TaSn3S2Se6 (P2/m)

The starting structure is that of SnSe2 (P-3m1), with 1/4 of the Se replaced by S and 1/4 of the Sn replaced by Ta in one ordered arrangement.

Method
The geometry is from r2SCAN+D3(BJ) (our DFT code, 500 eV cutoff) under symmetry constraints. Single-point runs followed with the hybrid HSE06+D3(BJ) (our DFT code) and the hybrid HSE12s (our DFT code). Values from rVV10 (our DFT code) follow a separate relaxation.

Computing times, on virtual CPUs of a shared AMD EPYC server
Method | k-points | One run
r2SCAN+D3(BJ) (our DFT code) | 5×9×3 | 2.5 min on 1 CPU
r2SCAN+D3(BJ) (GPAW) | 5×9×3 | not given
rVV10 (our DFT code) | 5×9×3 | 85 s on 1 CPU
TM (VASP) | 5×9×3 | not given
r2SCAN+D3(BJ)+SOC (our DFT code) | 5×9×3 | 93 s on 4 CPUs
HSE06+D3(BJ) (our DFT code) | 5×9×3 | 1.7 min on 8 CPUs
HSE12s (our DFT code) | 5×9×3 | 90 s on 8 CPUs
One run is the wall time to compute the 12-atom cell from scratch, at fixed geometry with those k-points, plus any analysis of its bands, orbitals and charges, which differs between methods.

The formation energy's elemental references include the S8 molecule. HSE06+D3(BJ) tends to make a metal's bands too wide and its moments too large, so a GGA is often nearer to measurement. HSE12s tends to make a metal's bands too wide and its moments too large, so a GGA is often nearer to measurement. HSE12s is a refit of the screened hybrid HSE06, with more exact exchange of half the range. The density of states is a broadened average over interpolated bands, and can be 20% or more from the value at the Fermi level itself.

Structure
The crystal is monoclinic (P2/m). Its primitive cell in POSCAR format:
TaSn3S2Se6
1.0
6.122 0 -0.0024
0 3.691 0
-0.004 0 13.2767
S Se Sn Ta
2 6 3 1
Direct
0.2373 0.5 0.8363
0.7627 0.5 0.1637
0.7387 0 0.9184
0.2613 0 0.0816
0.7516 0 0.4197
0.2475 0.5 0.3438
0.7525 0.5 0.6562
0.2484 0 0.5803
0.0047 0 0.7544
0 0.5 0
0.9953 0 0.2456
0 0.5 0.5

Properties
Property | Method and value
Formation energy (eV/atom) | r2SCAN+D3(BJ) gives −0.569, rVV10 gives −0.437
Volume per atom (Å³) | r2SCAN+D3(BJ) gives 25.00, rVV10 gives 25.83
Bulk modulus (GPa) | rVV10 gives 33
Density of states within 0.4 eV of E_F (states/eV per atom) | r2SCAN+D3(BJ) gives 0.19, HSE06+D3(BJ) gives 0.13, rVV10 gives 0.29, HSE12s gives 0.14
Shear modulus (GPa) | rVV10 gives 18

It has no band gap in r2SCAN+D3(BJ). It has none in HSE06+D3(BJ) or HSE12s either.

Stability
At 0 K, rVV10 finds it unstable, with imaginary vibration at the zone centre (down to 57i cm⁻¹).